Relaxed structures: SnGe2SeTe2

One point defect at a time was put into SnGe2SeTe2: Ge-on-Se antisite; Te vacancy (6-fold site). The perfect cell has 24 atoms. Its lattice was held, and the atoms relaxed.

SnGe2SeTe2 (P3m1), relaxed in r2SCAN (VASP):
{"group": "P3m1", "cell": {"a": 4.195, "c": 10.988}, "sites": [["Ge", "1b", "1/3", "2/3", 0.3479], ["Ge", "1c", "2/3", "1/3", 0.6413], ["Se", "1a", 0, 0, 0.5313], ["Sn", "1a", 0, 0, 0.992], ["Te", "1b", "1/3", "2/3", 0.8355], ["Te", "1c", "2/3", "1/3", 0.2151]]}

SnGe2SeTe2 (P3m1), relaxed in PBEsol (GPAW):
{"group": "P3m1", "cell": {"a": 4.165, "c": 10.361}, "sites": [["Ge", "1b", "1/3", "2/3", 0.3574], ["Ge", "1c", "2/3", "1/3", 0.6459], ["Se", "1a", 0, 0, 0.5221], ["Sn", "1a", 0, 0, 0.0004], ["Te", "1b", "1/3", "2/3", 0.8271], ["Te", "1c", "2/3", "1/3", 0.2101]]}

A neutral Ge-on-Se antisite in SnGe2SeTe2 (P3m1), 24-atom cell, relaxed in r2SCAN (VASP):
{"group": "P3m1", "cell": {"a": 8.389, "c": 10.988}, "sites": [["Ge", "1a", 0, 0, 0.5157], ["Ge", "1b", "1/3", "2/3", 0.6416], ["Ge", "1c", "2/3", "1/3", 0.3476], ["Ge", "3d", 0.1602, 0.3204, 0.3521], ["Ge", "3d", 0.3197, 0.1599, 0.6326], ["Se", "3d", 0.5009, 0.0017, 0.5322], ["Sn", "1a", 0, 0, 0.9912], ["Sn", "3d", 0.0004, 0.5002, 0.9977], ["Te", "1b", "1/3", "2/3", 0.2154], ["Te", "1c", "2/3", "1/3", 0.8444], ["Te", "3d", 0.167, 0.334, 0.8384], ["Te", "3d", 0.3344, 0.1672, 0.2123]]}

A neutral Ge-on-Se antisite in SnGe2SeTe2 (P3m1), 24-atom cell, relaxed in PBEsol (GPAW):
{"group": "P3m1", "cell": {"a": 8.331, "c": 10.361}, "sites": [["Ge", "1a", 0, 0, 0.5137], ["Ge", "1b", "1/3", "2/3", 0.6487], ["Ge", "1c", "2/3", "1/3", 0.3585], ["Ge", "3d", 0.1602, 0.3204, 0.3625], ["Ge", "3d", 0.3205, 0.1603, 0.6412], ["Se", "3d", 0.5006, 0.0011, 0.5219], ["Sn", "1a", 0, 0, 0.0011], ["Sn", "3d", 0.5002, 0.0004, 0.0043], ["Te", "1b", "1/3", "2/3", 0.207], ["Te", "1c", "2/3", "1/3", 0.8314], ["Te", "3d", 0.1667, 0.3333, 0.8278], ["Te", "3d", 0.3346, 0.1673, 0.2062]]}

A neutral Te vacancy (6-fold site) in SnGe2SeTe2 (P3m1), 24-atom cell, relaxed in r2SCAN (VASP):
{"group": "P3m1", "cell": {"a": 8.389, "c": 10.988}, "sites": [["Ge", "1a", 0, 0, 0.3822], ["Ge", "1c", "2/3", "1/3", 0.677], ["Ge", "3d", 0.1865, 0.373, 0.6624], ["Ge", "3d", 0.5215, 0.043, 0.3624], ["Se", "1b", "1/3", "2/3", 0.5287], ["Se", "3d", 0.3386, 0.1693, 0.491], ["Sn", "1b", "1/3", "2/3", 0.0332], ["Sn", "3d", 0.2648, 0.1324, 0.0142], ["Te", "1c", "2/3", "1/3", 0.1969], ["Te", "3d", 0.1672, 0.3343, 0.1931], ["Te", "3d", 0.5003, 0.0006, 0.8127]]}

A neutral Te vacancy (6-fold site) in SnGe2SeTe2 (P3m1), 24-atom cell, relaxed in PBEsol (GPAW):
{"group": "P3m1", "cell": {"a": 8.331, "c": 10.361}, "sites": [["Ge", "1a", 0, 0, 0.38], ["Ge", "1c", "2/3", "1/3", 0.6679], ["Ge", "3d", 0.1838, 0.3676, 0.6543], ["Ge", "3d", 0.5178, 0.0357, 0.3592], ["Se", "1b", "1/3", "2/3", 0.51], ["Se", "3d", 0.3388, 0.1694, 0.5078], ["Sn", "1b", "1/3", "2/3", 0.0242], ["Sn", "3d", 0.2727, 0.1363, 0.0042], ["Te", "1c", "2/3", "1/3", 0.18], ["Te", "3d", 0.1664, 0.3327, 0.2058], ["Te", "3d", 0.5002, 0.0003, 0.8232]]}
